Relaxed structures: NiAuSnBi

Films of NiAuSnBi with (11-20) faces were cut to different thicknesses. Each has the bulk's composition, and bare surfaces. The in-plane lattice was held at the bulk's, and all atoms relaxed.

NiAuSnBi (P3m1), relaxed in r2SCAN:
{"group": "P3m1", "cell": {"a": 4.234, "c": 5.42}, "sites": [["Au", "1a", 0, 0, 0.4897], ["Bi", "1c", "2/3", "1/3", 0.7925], ["Ni", "1a", 0, 0, 0.0048], ["Sn", "1b", "1/3", "2/3", 0.2129]]}

The (11-20) surface of NiAuSnBi (P3m1), 4.2 Å film, relaxed in r2SCAN:
8
Lattice="5.4199 0 0 0 7.3336 0 0 0 15.1079" pbc="T T F"
Sn 4.307 1.835 6.25
Bi 1.093 5.499 6.153
Au 2.731 0 7.552
Ni 5.419 0 7.552
Au 2.731 3.667 7.556
Ni 5.419 3.667 7.555
Sn 4.307 5.501 8.858
Bi 1.093 1.832 8.955

The (11-20) surface of NiAuSnBi (P3m1), 4.2 Å film, relaxed in PBEsol:
8
Lattice="5.3575 0 0 0 7.302 0 0 0 15.1079" pbc="T T F"
Sn 4.255 1.828 6.244
Bi 1.087 5.475 6.152
Au 2.696 0 7.551
Ni 5.356 0 7.551
Au 2.696 3.651 7.557
Ni 5.356 3.651 7.557
Sn 4.255 5.479 8.864
Bi 1.087 1.824 8.956

The (11-20) surface of NiAuSnBi (P3m1), 6.3 Å film, relaxed in r2SCAN:
12
Lattice="5.4199 0 0 0 7.3336 0 0 0 17.2159" pbc="T T F"
Bi 1.022 6.061 6.297
Sn 4.26 1.279 6.674
Ni 5.406 3.67 6.749
Au 2.783 3.788 6.651
Bi 1.21 2.313 8.608
Sn 4.361 4.996 8.608
Au 2.692 7.173 8.608
Ni 0.023 7.257 8.608
Sn 4.26 1.279 10.542
Ni 5.406 3.67 10.467
Au 2.783 3.788 10.565
Bi 1.022 6.061 10.919

The (11-20) surface of NiAuSnBi (P3m1), 6.3 Å film, relaxed in PBEsol:
12
Lattice="5.3575 0 0 0 7.302 0 0 0 17.2159" pbc="T T F"
Bi 1.029 6.054 6.318
Au 2.743 3.766 6.642
Sn 4.185 1.285 6.685
Ni 0.001 3.652 6.736
Bi 1.216 2.306 8.608
Sn 4.309 4.951 8.608
Au 2.654 7.12 8.608
Ni 0.012 7.226 8.608
Sn 4.185 1.285 10.531
Ni 0.001 3.652 10.48
Au 2.743 3.766 10.574
Bi 1.029 6.054 10.898

The (11-20) surface of NiAuSnBi (P3m1), 8.4 Å film, relaxed in r2SCAN:
16
Lattice="5.4199 0 0 0 7.3336 0 0 0 19.3238" pbc="T T F"
Bi 1.037 6.088 6.361
Sn 4.289 1.346 6.533
Ni 5.398 3.708 6.749
Au 2.765 3.772 6.669
Au 2.749 7.24 8.438
Bi 1.176 2.356 8.607
Ni 5.4 7.266 8.597
Sn 4.286 4.892 8.693
Sn 4.286 1.225 10.631
Ni 5.4 3.599 10.726
Bi 1.176 6.023 10.716
Au 2.749 3.574 10.886
Ni 5.398 0.041 12.574
Au 2.765 0.105 12.655
Sn 4.289 5.012 12.791
Bi 1.037 2.421 12.963

The (11-20) surface of NiAuSnBi (P3m1), 8.4 Å film, relaxed in PBEsol:
16
Lattice="5.3575 0 0 0 7.302 0 0 0 19.3238" pbc="T T F"
Bi 1.038 6.07 6.376
Sn 4.214 1.347 6.556
Ni 5.34 3.69 6.747
Au 2.726 3.761 6.655
Au 2.715 7.203 8.455
Bi 1.185 2.352 8.616
Ni 5.345 7.232 8.594
Sn 4.226 4.855 8.703
Sn 4.226 1.204 10.621
Ni 5.345 3.581 10.73
Bi 1.185 6.003 10.708
Au 2.715 3.552 10.869
Ni 5.34 0.039 12.576
Au 2.726 0.111 12.668
Sn 4.214 4.998 12.768
Bi 1.038 2.419 12.948
